Computed properties of PtAgIrAu3 (P4mm)

PtAgIrAu3 was derived from PtAg2Cu3 (Pmm2; itself made from Ag by substitution) by replacing Cu by Au, then replacing 50% of the Ag by Ir in an ordered pattern.

Method
We optimised the atoms and lattice with plane-wave LDA in VASP, keeping the symmetry. For comparison we relaxed it with the machine-learned potential PET-MAD-S 1.6.

Computing times, on virtual CPUs of a shared server
Method | k-points | One run
LDA (VASP) | 14×14×3 | 1.9 min on 1 CPU
r2SCAN (VASP) | 14×14×3 | 6.8 min on 1 CPU
PET-MAD-S 1.6 | n/a | under 1 s on 1 CPU
One run is the wall time to compute the 6-atom cell from scratch, at fixed geometry with those k-points, plus any analysis of its bands, orbitals and charges, which differs between methods.

The density of states is a broadened average over interpolated bands, and can be 20% or more from the value at the Fermi level itself.

Structure
The crystal is tetragonal (P4mm). Its primitive cell in extended XYZ format, in Å:
6
Lattice="2.7776 0 0 0 2.7776 0 0 0 12.2878" pbc="T T T"
Au 0 0 4.026
Au 1.389 1.389 6.168
Au 0 0 8.304
Ir 0 0 12.194
Ag 1.389 1.389 1.937
Pt 1.389 1.389 10.377

Properties
Method | Formation energy (eV/atom) | Volume per atom (Å³) | Bulk modulus (GPa) | Density of states within 0.4 eV of E_F (states/eV per atom)
LDA | 0.108 | 15.80 | n/a | 0.70
PET-MAD-S 1.6 | 0.123 | 16.61 | 146 | n/a

It has no band gap in LDA, and the states at the Fermi level are mainly Ir d and Pt d.

Stability
At 0 K, PET-MAD-S 1.6 finds no imaginary vibration in a supercell of 24 atoms. In LDA it is unstable against its elements.